Relaxed structures: Sr3Ru2O7

Shear strain was applied to Sr3Ru2O7 between [110] and [001]. The strain is the decrease of the right angle between them, in hundredths of a radian. Only the atoms relaxed in the strained cells.

Sr3Ru2O7 (I4/mmm), spin-polarized, unstable to distortion according to a learned potential, relaxed in r2SCAN:
{"group": "I4/mmm", "cell": {"a": 3.939, "c": 20.299}, "sites": [["O", "2b", 0, 0, 0.5], ["O", "4e", 0, 0, 0.3043], ["O", "8g", 0, 0.5, 0.0964], ["Ru", "4e", 0, 0, 0.4025], ["Sr", "2a", 0, 0, 0], ["Sr", "4e", 0, 0, 0.1839]]}

Sr3Ru2O7 (I4/mmm), spin-polarized, unstable to distortion according to a learned potential, relaxed in HSE06:
{"group": "I4/mmm", "cell": {"a": 3.92, "c": 20.229}, "sites": [["O", "2b", 0, 0, 0.5], ["O", "4e", 0, 0, 0.3051], ["O", "8g", 0, 0.5, 0.0963], ["Ru", "4e", 0, 0, 0.4031], ["Sr", "2a", 0, 0, 0], ["Sr", "4e", 0, 0, 0.1842]]}

Sr3Ru2O7 (I4/mmm), +1.8% shear strain between [110] and [001], spin-polarized, relaxed in r2SCAN:
{"group": "C2/m", "cell": {"a": 5.571, "b": 5.571, "c": 10.476, "beta": 104.39}, "sites": [["O", "2b", 0, 0.5, 0], ["O", "4i", 0.1922, 0.5, 0.3914], ["O", "8j", 0.154, 0.2496, 0.8072], ["Ru", "4i", 0.0967, 0.5, 0.195], ["Sr", "2a", 0, 0, 0], ["Sr", "4i", 0.1821, 0, 0.3679]]}

Sr3Ru2O7 (I4/mmm), +1.8% shear strain between [110] and [001], spin-polarized, relaxed in PBEsol:
{"group": "C2/m", "cell": {"a": 5.513, "b": 5.513, "c": 10.452, "beta": 104.26}, "sites": [["O", "2b", 0, 0.5, 0], ["O", "4i", 0.1932, 0.5, 0.3927], ["O", "8j", 0.1532, 0.2495, 0.8063], ["Ru", "4i", 0.0974, 0.5, 0.196], ["Sr", "2a", 0, 0, 0], ["Sr", "4i", 0.183, 0, 0.3691]]}

Sr3Ru2O7 (I4/mmm), +1.8% shear strain between [110] and [001], spin-polarized, relaxed in HSE06:
{"group": "C2/m", "cell": {"a": 5.542, "b": 5.542, "c": 10.443, "beta": 104.35}, "sites": [["O", "2b", 0, 0.5, 0], ["O", "4i", 0.1914, 0.5, 0.3898], ["O", "8j", 0.1543, 0.2496, 0.8074], ["Ru", "4i", 0.0961, 0.5, 0.1938], ["Sr", "2a", 0, 0, 0], ["Sr", "4i", 0.1826, 0, 0.3685]]}

Sr3Ru2O7 (I4/mmm), +3.6% shear strain between [110] and [001], spin-polarized, relaxed in r2SCAN:
{"group": "C2/m", "cell": {"a": 5.572, "b": 5.571, "c": 10.429, "beta": 103.42}, "sites": [["O", "2b", 0, 0.5, 0], ["O", "4i", 0.1888, 0.5, 0.3914], ["O", "8j", 0.1544, 0.2491, 0.8071], ["Ru", "4i", 0.0959, 0.5, 0.1951], ["Sr", "2a", 0, 0, 0], ["Sr", "4i", 0.1803, 0, 0.368]]}

Sr3Ru2O7 (I4/mmm), +3.6% shear strain between [110] and [001], spin-polarized, relaxed in PBEsol:
{"group": "C2/m", "cell": {"a": 5.514, "b": 5.513, "c": 10.406, "beta": 103.29}, "sites": [["O", "2b", 0, 0.5, 0], ["O", "4i", 0.1902, 0.5, 0.3927], ["O", "8j", 0.1532, 0.2489, 0.8062], ["Ru", "4i", 0.0968, 0.5, 0.1961], ["Sr", "2a", 0, 0, 0], ["Sr", "4i", 0.1815, 0, 0.3692]]}

Sr3Ru2O7 (I4/mmm), +3.6% shear strain between [110] and [001], spin-polarized, relaxed in HSE06:
{"group": "C2/m", "cell": {"a": 5.543, "b": 5.542, "c": 10.396, "beta": 103.39}, "sites": [["O", "2b", 0, 0.5, 0], ["O", "4i", 0.1879, 0.5, 0.3899], ["O", "8j", 0.1547, 0.2493, 0.8073], ["Ru", "4i", 0.0954, 0.5, 0.1938], ["Sr", "2a", 0, 0, 0], ["Sr", "4i", 0.181, 0, 0.3686]]}

Sr3Ru2O7 (I4/mmm), +5.4% shear strain between [110] and [001], spin-polarized, relaxed in r2SCAN:
{"group": "C2/m", "cell": {"a": 5.573, "b": 5.571, "c": 10.382, "beta": 102.45}, "sites": [["O", "2b", 0, 0.5, 0], ["O", "4i", 0.1854, 0.5, 0.3915], ["O", "8j", 0.1547, 0.2487, 0.8069], ["Ru", "4i", 0.0952, 0.5, 0.1951], ["Sr", "2a", 0, 0, 0], ["Sr", "4i", 0.1785, 0, 0.3681]]}

Sr3Ru2O7 (I4/mmm), +5.4% shear strain between [110] and [001], spin-polarized, relaxed in PBEsol:
{"group": "C2/m", "cell": {"a": 5.515, "b": 5.513, "c": 10.359, "beta": 102.32}, "sites": [["O", "2b", 0, 0.5, 0], ["O", "4i", 0.1871, 0.5, 0.3928], ["O", "8j", 0.1531, 0.2484, 0.806], ["Ru", "4i", 0.0963, 0.5, 0.1961], ["Sr", "2a", 0, 0, 0], ["Sr", "4i", 0.18, 0, 0.3693]]}

Sr3Ru2O7 (I4/mmm), +5.4% shear strain between [110] and [001], spin-polarized, relaxed in HSE06:
{"group": "C2/m", "cell": {"a": 5.544, "b": 5.542, "c": 10.35, "beta": 102.42}, "sites": [["O", "2b", 0, 0.5, 0], ["O", "4i", 0.1845, 0.5, 0.39], ["O", "8j", 0.1551, 0.2489, 0.8072], ["Ru", "4i", 0.0947, 0.5, 0.1939], ["Sr", "2a", 0, 0, 0], ["Sr", "4i", 0.1795, 0, 0.3687]]}
